Relaxed structures: Pt2CuAl

Biaxial strain was applied to Pt2CuAl in the (100) plane. Positive strain is tensile. Indices refer to the conventional cell of the ordered crystal (P4/mmm). On the tetragonal axes of the simpler crystal in which Al and Cu aren't told apart, (100) is of the type {110}. The atoms and the rest of the lattice relaxed, so that the only stress is the imposed one.

Pt2CuAl (P4/mmm), -1% biaxial strain in the (100) plane, relaxed in PBE (VASP):
{"group": "Pmmm", "cell": {"a": 3.496, "b": 3.958, "c": 4.038}, "sites": [["Al", "1a", 0, 0, 0], ["Cu", "1g", 0, 0.5, 0.5], ["Pt", "1d", 0.5, 0, 0.5], ["Pt", "1f", 0.5, 0.5, 0]]}

Pt2CuAl (P4/mmm), -0.5% biaxial strain in the (100) plane, relaxed in PBE (VASP):
{"group": "Pmmm", "cell": {"a": 3.514, "b": 3.978, "c": 4.018}, "sites": [["Al", "1a", 0, 0, 0], ["Cu", "1g", 0, 0.5, 0.5], ["Pt", "1d", 0.5, 0, 0.5], ["Pt", "1f", 0.5, 0.5, 0]]}

Pt2CuAl (P4/mmm), +0.5% biaxial strain in the (100) plane, relaxed in PBE (VASP):
{"group": "Pmmm", "cell": {"a": 3.549, "b": 3.978, "c": 4.018}, "sites": [["Al", "1a", 0, 0, 0], ["Cu", "1g", 0, 0.5, 0.5], ["Pt", "1d", 0.5, 0, 0.5], ["Pt", "1f", 0.5, 0.5, 0]]}

Pt2CuAl (P4/mmm), +1% biaxial strain in the (100) plane, relaxed in PBE (VASP):
{"group": "Pmmm", "cell": {"a": 3.567, "b": 3.957, "c": 4.038}, "sites": [["Al", "1a", 0, 0, 0], ["Cu", "1g", 0, 0.5, 0.5], ["Pt", "1d", 0.5, 0, 0.5], ["Pt", "1f", 0.5, 0.5, 0]]}

Pt2CuAl (P4/mmm), +1% biaxial strain in the (100) plane, other dimensions held, relaxed in PBE (VASP):
{"group": "Pmmm", "cell": {"a": 3.567, "b": 3.998, "c": 4.038}, "sites": [["Al", "1a", 0, 0, 0], ["Cu", "1g", 0, 0.5, 0.5], ["Pt", "1d", 0.5, 0, 0.5], ["Pt", "1f", 0.5, 0.5, 0]]}
